Relaxed structures: Cr3Mn3Zn2C2

The Cr and Mn atoms of Cr3Mn3Zn2C2 were arranged in different patterns on the sites that they share. All patterns used one cell of 10 atoms with 6 of these sites, and the atoms and the lattice relaxed.

Cr3Mn3Zn2C2 (P-4m2), spin-polarized, relaxed in PBE (VASP):
{"group": "P-4m2", "cell": {"a": 3.881, "c": 7.729}, "sites": [["C", "2f", 0.5, 0.5, 0.2502], ["Cr", "1b", 0.5, 0.5, 0], ["Cr", "2g", 0, 0.5, 0.7494], ["Mn", "1c", 0.5, 0.5, 0.5], ["Mn", "2g", 0, 0.5, 0.2524], ["Zn", "1a", 0, 0, 0], ["Zn", "1d", 0, 0, 0.5]]}
